Relaxed structures: TiPdNiAl

Biaxial strain was applied to TiPdNiAl in the (10-10) plane. Positive strain is tensile. Indices refer to the conventional cell of the ordered crystal (P-6m2). The atoms and the rest of the lattice relaxed, so that the only stress is the imposed one.

TiPdNiAl (P-6m2), -2% biaxial strain in the (10-10) plane, relaxed in r2SCAN (VASP):
{"group": "Amm2", "cell": {"a": 7.816, "b": 4.011, "c": 7.22}, "sites": [["Al", "4c", 0.2751, 0, 0.6656], ["Ni", "4c", 0.3421, 0, 0.9987], ["Pd", "4c", 0.1687, 0, 0.3339], ["Ti", "2a", 0, 0, 0.0036], ["Ti", "2b", 0.5, 0, 0.3335]]}

TiPdNiAl (P-6m2), -2% biaxial strain in the (10-10) plane, relaxed in PBEsol (VASP):
{"group": "Amm2", "cell": {"a": 7.743, "b": 4.0, "c": 7.202}, "sites": [["Al", "4c", 0.2733, 0, 0.6655], ["Ni", "4c", 0.3421, 0, 0.9986], ["Pd", "4c", 0.1685, 0, 0.3341], ["Ti", "2a", 0, 0, 0.0037], ["Ti", "2b", 0.5, 0, 0.3333]]}

TiPdNiAl (P-6m2), -1% biaxial strain in the (10-10) plane, relaxed in r2SCAN (VASP):
{"group": "Amm2", "cell": {"a": 7.895, "b": 4.052, "c": 7.152}, "sites": [["Al", "4c", 0.2748, 0, 0.6661], ["Ni", "4c", 0.3425, 0, 0.9993], ["Pd", "4c", 0.1684, 0, 0.3336], ["Ti", "2a", 0, 0, 0.0018], ["Ti", "2b", 0.5, 0, 0.3333]]}

TiPdNiAl (P-6m2), -1% biaxial strain in the (10-10) plane, relaxed in PBEsol (VASP):
{"group": "Amm2", "cell": {"a": 7.822, "b": 4.041, "c": 7.134}, "sites": [["Al", "4c", 0.2732, 0, 0.6661], ["Ni", "4c", 0.3424, 0, 0.9992], ["Pd", "4c", 0.1682, 0, 0.3337], ["Ti", "2a", 0, 0, 0.0019], ["Ti", "2b", 0.5, 0, 0.3333]]}

TiPdNiAl (P-6m2), +1% biaxial strain in the (10-10) plane, relaxed in r2SCAN (VASP):
{"group": "Amm2", "cell": {"a": 8.055, "b": 4.134, "c": 7.026}, "sites": [["Al", "4c", 0.2746, 0, 0.3328], ["Ni", "4c", 0.3433, 0, 0.9992], ["Pd", "4c", 0.1677, 0, 0.6671], ["Ti", "2a", 0, 0, 0.002], ["Ti", "2b", 0.5, 0, 0.6666]]}

TiPdNiAl (P-6m2), +1% biaxial strain in the (10-10) plane, relaxed in PBEsol (VASP):
{"group": "Amm2", "cell": {"a": 7.98, "b": 4.123, "c": 7.007}, "sites": [["Al", "4c", 0.2734, 0, 0.6672], ["Ni", "4c", 0.3433, 0, 0.0009], ["Pd", "4c", 0.1676, 0, 0.3328], ["Ti", "2a", 0, 0, 0.998], ["Ti", "2b", 0.5, 0, 0.3335]]}

TiPdNiAl (P-6m2), +2% biaxial strain in the (10-10) plane, relaxed in r2SCAN (VASP):
{"group": "Amm2", "cell": {"a": 8.135, "b": 4.175, "c": 6.964}, "sites": [["Al", "4c", 0.2746, 0, 0.6676], ["Ni", "4c", 0.3438, 0, 0.0018], ["Pd", "4c", 0.1673, 0, 0.3325], ["Ti", "2a", 0, 0, 0.996], ["Ti", "2b", 0.5, 0, 0.3336]]}

TiPdNiAl (P-6m2), +2% biaxial strain in the (10-10) plane, relaxed in PBEsol (VASP):
{"group": "Amm2", "cell": {"a": 8.059, "b": 4.163, "c": 6.946}, "sites": [["Al", "4c", 0.2735, 0, 0.3324], ["Ni", "4c", 0.3438, 0, 0.9981], ["Pd", "4c", 0.1672, 0, 0.6677], ["Ti", "2a", 0, 0, 0.0041], ["Ti", "2b", 0.5, 0, 0.6662]]}

TiPdNiAl (P-6m2), +2% biaxial strain in the (10-10) plane, other dimensions held, relaxed in r2SCAN (VASP):
{"group": "Amm2", "cell": {"a": 8.135, "b": 4.175, "c": 7.089}, "sites": [["Al", "4c", 0.2737, 0, 0.6672], ["Ni", "4c", 0.343, 0, 0.0009], ["Pd", "4c", 0.1681, 0, 0.3329], ["Ti", "2a", 0, 0, 0.9982], ["Ti", "2b", 0.5, 0, 0.3332]]}

TiPdNiAl (P-6m2), +2% biaxial strain in the (10-10) plane, other dimensions held, relaxed in PBEsol (VASP):
{"group": "Amm2", "cell": {"a": 8.059, "b": 4.163, "c": 7.07}, "sites": [["Al", "4c", 0.2725, 0, 0.3328], ["Ni", "4c", 0.343, 0, 0.999], ["Pd", "4c", 0.1679, 0, 0.6672], ["Ti", "2a", 0, 0, 0.0019], ["Ti", "2b", 0.5, 0, 0.6667]]}
